Relaxed structures: PbF2

Biaxial strain was applied to PbF2 in the (111) plane. Positive strain is tensile. The atoms and the rest of the lattice relaxed, so that the only stress is the imposed one.

PbF2 (Fm-3m), relaxed in BLYP (VASP):
{"group": "Fm-3m", "cell": {"a": 6.018}, "sites": [["F", "8c", 0.25, 0.25, 0.25], ["Pb", "4a", 0, 0, 0]]}

PbF2 (Fm-3m), relaxed in LAK (VASP):
{"group": "Fm-3m", "cell": {"a": 5.974}, "sites": [["F", "8c", 0.25, 0.25, 0.25], ["Pb", "4a", 0, 0, 0]]}

PbF2 (Fm-3m), -3% biaxial strain in the (111) plane, relaxed in PBEsol (Quantum ESPRESSO):
{"group": "R-3m", "cell": {"a": 4.041, "c": 10.566}, "sites": [["F", "6c", 0, 0, 0.2454], ["Pb", "3a", 0, 0, 0]]}

PbF2 (Fm-3m), -3% biaxial strain in the (111) plane, relaxed in LAK (VASP):
{"group": "R-3m", "cell": {"a": 4.097, "c": 10.713}, "sites": [["F", "6c", 0, 0, 0.2453], ["Pb", "3a", 0, 0, 0]]}

PbF2 (Fm-3m), -3% biaxial strain in the (111) plane, relaxed in LDA (CP2K):
{"group": "R-3m", "cell": {"a": 3.972, "c": 10.401}, "sites": [["F", "6c", 0, 0, 0.2449], ["Pb", "3a", 0, 0, 0]]}

PbF2 (Fm-3m), -1.5% biaxial strain in the (111) plane, relaxed in PBEsol (Quantum ESPRESSO):
{"group": "R-3m", "cell": {"a": 4.103, "c": 10.383}, "sites": [["F", "6c", 0, 0, 0.2477], ["Pb", "3a", 0, 0, 0]]}

PbF2 (Fm-3m), -1.5% biaxial strain in the (111) plane, relaxed in LAK (VASP):
{"group": "R-3m", "cell": {"a": 4.161, "c": 10.526}, "sites": [["F", "6c", 0, 0, 0.2476], ["Pb", "3a", 0, 0, 0]]}

PbF2 (Fm-3m), -1.5% biaxial strain in the (111) plane, relaxed in LDA (CP2K):
{"group": "R-3m", "cell": {"a": 4.034, "c": 10.213}, "sites": [["F", "6c", 0, 0, 0.2475], ["Pb", "3a", 0, 0, 0]]}

PbF2 (Fm-3m), +1.5% biaxial strain in the (111) plane, relaxed in PBEsol (Quantum ESPRESSO):
{"group": "R-3m", "cell": {"a": 4.228, "c": 10.031}, "sites": [["F", "6c", 0, 0, 0.2523], ["Pb", "3a", 0, 0, 0]]}

PbF2 (Fm-3m), +1.5% biaxial strain in the (111) plane, relaxed in LAK (VASP):
{"group": "R-3m", "cell": {"a": 4.287, "c": 10.175}, "sites": [["F", "6c", 0, 0, 0.2524], ["Pb", "3a", 0, 0, 0]]}

PbF2 (Fm-3m), +1.5% biaxial strain in the (111) plane, relaxed in LDA (CP2K):
{"group": "R-3m", "cell": {"a": 4.157, "c": 9.854}, "sites": [["F", "6c", 0, 0, 0.2527], ["Pb", "3a", 0, 0, 0]]}

PbF2 (Fm-3m), +3% biaxial strain in the (111) plane, relaxed in PBEsol (Quantum ESPRESSO):
{"group": "R-3m", "cell": {"a": 4.291, "c": 9.864}, "sites": [["F", "6c", 0, 0, 0.2547], ["Pb", "3a", 0, 0, 0]]}

PbF2 (Fm-3m), +3% biaxial strain in the (111) plane, relaxed in BLYP (VASP):
{"group": "R-3m", "cell": {"a": 4.383, "c": 10.099}, "sites": [["F", "6c", 0, 0, 0.2537], ["Pb", "3a", 0, 0, 0]]}

PbF2 (Fm-3m), +3% biaxial strain in the (111) plane, relaxed in LAK (VASP):
{"group": "R-3m", "cell": {"a": 4.351, "c": 10.007}, "sites": [["F", "6c", 0, 0, 0.255], ["Pb", "3a", 0, 0, 0]]}

PbF2 (Fm-3m), +3% biaxial strain in the (111) plane, relaxed in LDA (CP2K):
{"group": "R-3m", "cell": {"a": 4.218, "c": 9.681}, "sites": [["F", "6c", 0, 0, 0.2555], ["Pb", "3a", 0, 0, 0]]}

PbF2 (Fm-3m), +3% biaxial strain in the (111) plane, other dimensions held, relaxed in PBEsol (Quantum ESPRESSO):
{"group": "R-3m", "cell": {"a": 4.291, "c": 10.204}, "sites": [["F", "6c", 0, 0, 0.2515], ["Pb", "3a", 0, 0, 0]]}

PbF2 (Fm-3m), +3% biaxial strain in the (111) plane, other dimensions held, relaxed in LAK (VASP):
{"group": "R-3m", "cell": {"a": 4.351, "c": 10.347}, "sites": [["F", "6c", 0, 0, 0.2517], ["Pb", "3a", 0, 0, 0]]}

PbF2 (Fm-3m), +3% biaxial strain in the (111) plane, other dimensions held, relaxed in LDA (CP2K):
{"group": "R-3m", "cell": {"a": 4.218, "c": 10.031}, "sites": [["F", "6c", 0, 0, 0.2518], ["Pb", "3a", 0, 0, 0]]}
